NaRb3H4 (C2)

NaRb3H4 was modelled from NaLi3H4 (Pmmm; itself made from LiH by substitution) by replacing Li by Rb, then rearranging the Rb and Na atoms into a pattern of space group C2.

VASP relaxed the cell in r2SCAN, with PBE PAW potentials (H, Na_pv, Rb_sv), a 520 eV cutoff, Gaussian smearing of 0.02 eV. That geometry also served for the hybrid HSE06@PBE (GPAW).

Computing times, on virtual CPUs of a shared server
Method | k-points | One run
r2SCAN (VASP) | 4×4×4 | not given
r2SCAN (GPAW) | 4×4×4 | 3.7 min on 6 CPUs
rSCAN (Quantum ESPRESSO) | 4×4×4 | not given
HSE06@PBE (GPAW) | 3×3×3 | 3.2 min on 4 CPUs
One run is the wall time to compute the 16-atom cell from scratch, at fixed geometry with those k-points, plus any analysis of its bands, orbitals and charges, which differs between methods.

The relaxed crystal lies within 0.1 Å of the higher symmetry C2/c. In a test of crystals so near a higher symmetry, about one in twenty had stopped over 1 meV per atom short of its minimum. The HSE06@PBE k-mesh misses a band edge, which was reached by a step of 0.08 eV along the r2SCAN bands.

The crystal is monoclinic (C2). Its primitive cell in extended XYZ format, in Å:
16
Lattice="-5.7603 0 -4.1058 5.6727 0 -3.9795 0.0438 -8.1463 4.0426" pbc="T T T"
H 2.587 -0.156 -4.138
H -2.675 -0.156 -3.947
H 0.03 -6.258 1.899
H -0.03 -6.258 -1.899
H -2.851 -3.932 -0.148
H -2.909 -3.932 -3.958
H 0.165 -1.881 -5.938
H -0.253 -1.881 -2.147
Rb 2.836 -6.194 -1.99
Rb -2.88 -6.123 -2.053
Rb 0 -4.06 0
Rb -0.044 -3.988 -4.043
Rb 2.836 -1.992 -1.99
Rb 0 -0.045 0
Na -2.88 -1.911 -2.053
Na -0.044 -0.109 -4.043

Method | Band gap (eV) | Formation energy (eV/atom) | Volume per atom (Å³) | Harmonic-mean electron mass (m_e)
r2SCAN | 3.29 | −0.223 | 23.53 | 0.528
HSE06@PBE | 3.83 | n/a | n/a | n/a

In r2SCAN the gap is indirect; the valence edge is mainly H s; the conduction edge is mainly Rb d, Na s and Rb s.

At 0 K, the machine-learned potential PET-MAD-S 1.6 finds no imaginary vibration in a supercell of 64 atoms. In r2SCAN another ordering, of space group Fmm2, lies 3 meV/atom lower.